NbZrTaO6 (P3m1)

This crystal was modelled from HfZrTiO6 (P3m1; itself made from HfO2 by substitution) by replacing Hf by Nb, then replacing Ti by Ta.

PBE: plane-wave DFT (VASP), gave the structure
MACE-MPA-0: machine-learned potential, relaxed for itself

Computing times, on virtual CPUs of a shared server
Method | k-points | One run
PBE (VASP) | 11×11×4 | 2.9 min on 1 CPU
MS2 (VASP) | 11×11×4 | 5.6 min on 2 CPUs
MACE-MPA-0 | n/a | under 1 s on 1 CPU
One run is the wall time to compute the 9-atom cell from scratch, at fixed geometry with those k-points, plus any analysis of its bands, orbitals and charges, which differs between methods.

A machine-learned potential finds that this structure, once disturbed, distorts and gains at least 69 meV per atom. The density of states is a broadened average over interpolated bands, and can be 20% or more from the value at the Fermi level itself.

Formation energy (eV/atom): PBE gives −2.671, MACE-MPA-0 gives −2.820
Volume per atom (Å³): PBE gives 10.72, MACE-MPA-0 gives 10.84
Bulk modulus (GPa): MACE-MPA-0 gives 264
Density of states at E_F (states/eV per atom): PBE gives 0.79

It has no band gap in PBE, and the states at the Fermi level are mainly Nb d and Ta d.

At 0 K, MACE-MPA-0 finds it unstable, with imaginary vibration in a supercell of 36 atoms (down to 175i cm⁻¹).

The crystal is trigonal (P3m1). Its primitive cell in JSON:
{"lattice_angstrom": [[3.5864, 0.0, 0.0], [-1.7932, 3.1059, 0.0], [0.0, 0.0, 8.6632]], "species": ["O", "O", "O", "O", "O", "O", "Ta", "Zr", "Nb"], "fractional": [[0.0, 0.0, 0.7363], [0.6667, 0.3333, 0.907], [0.6667, 0.3333, 0.4294], [0.3333, 0.6667, 0.5933], [0.3333, 0.6667, 0.0793], [0.0, 0.0, 0.2609], [0.6667, 0.3333, 0.6618], [0.0, 0.0, 0.0049], [0.3333, 0.6667, 0.3272]]}